Relaxed structures: HfGa2

Films of HfGa2 were cut with (010) or (100) faces. Each has the bulk's composition, and bare surfaces. The in-plane lattice was held at the bulk's, and all atoms relaxed.

The (010) surface of HfGa2 (Cmmm), 12.7 Å film, relaxed in r2SCAN (VASP):
12
Lattice="4.091 0 0 0 3.9447 0 0 0 23.8648" pbc="T T F"
Ga 2.045 1.972 6.516
Hf 0 0 6.873
Ga 0 1.972 8.749
Ga 2.045 0 8.756
Hf 0 0 10.695
Ga 2.045 1.972 10.997
Ga 2.045 0 12.868
Hf 0 1.972 13.17
Ga 0 0 15.115
Ga 2.045 1.972 15.109
Hf 0 1.972 16.992
Ga 2.045 0 17.349

The (010) surface of HfGa2 (Cmmm), 12.7 Å film, relaxed in PBEsol (GPAW):
12
Lattice="4.0828 0 0 0 3.946 0 0 0 23.8648" pbc="T T F"
Ga 2.041 1.973 6.519
Hf 0 0 6.881
Ga 2.041 0 8.765
Ga 0 1.973 8.757
Hf 0 0 10.709
Ga 2.041 1.973 10.98
Ga 2.041 0 12.885
Hf 0 1.973 13.156
Ga 0 0 15.108
Ga 2.041 1.973 15.1
Hf 0 1.973 16.983
Ga 2.041 0 17.345
